Relaxed structures: PtMo2Se2Te4

In PtMo2Se2Te4, every Mo atom was replaced by Ti or Re. Each began in the structure of PtMo2Se2Te4, and the atoms and the lattice relaxed within its symmetry.

PtTi2Se2Te4 (P-6m2), unstable to distortion according to a learned potential, relaxed in rev-vdW-DF2 (VASP):
{"group": "P-6m2", "cell": {"a": 3.717, "c": 19.533}, "sites": [["Pt", "1a", 0, 0, 0], ["Se", "2h", "1/3", "2/3", 0.0728], ["Te", "2g", 0, 0, 0.2226], ["Te", "2g", 0, 0, 0.4039], ["Ti", "2h", "1/3", "2/3", 0.3141]]}

PtRe2Se2Te4 (P-6m2), spin-polarized, unstable to distortion according to a learned potential, relaxed in rev-vdW-DF2 (VASP):
{"group": "P-6m2", "cell": {"a": 3.618, "c": 19.944}, "sites": [["Pt", "1a", 0, 0, 0], ["Re", "2h", "1/3", "2/3", 0.3109], ["Se", "2h", "1/3", "2/3", 0.0758], ["Te", "2g", 0, 0, 0.2235], ["Te", "2g", 0, 0, 0.3957]]}

PtTi2Se2Te4 (P-6m2), held on the lattice of PtMo2Se2Te4, relaxed in r2SCAN+rVV10 (VASP):
{"group": "P-6m2", "cell": {"a": 3.557, "c": 20.84}, "sites": [["Pt", "1a", 0, 0, 0], ["Se", "2h", "1/3", "2/3", 0.0717], ["Te", "2g", 0, 0, 0.2274], ["Te", "2g", 0, 0, 0.4023], ["Ti", "2h", "1/3", "2/3", 0.3149]]}

PtTi2Se2Te4 (P-6m2), held on the lattice of PtMo2Se2Te4, relaxed in rev-vdW-DF2 (VASP):
{"group": "P-6m2", "cell": {"a": 3.548, "c": 20.547}, "sites": [["Pt", "1a", 0, 0, 0], ["Se", "2h", "1/3", "2/3", 0.0746], ["Te", "2g", 0, 0, 0.2247], ["Te", "2g", 0, 0, 0.4041], ["Ti", "2h", "1/3", "2/3", 0.3144]]}
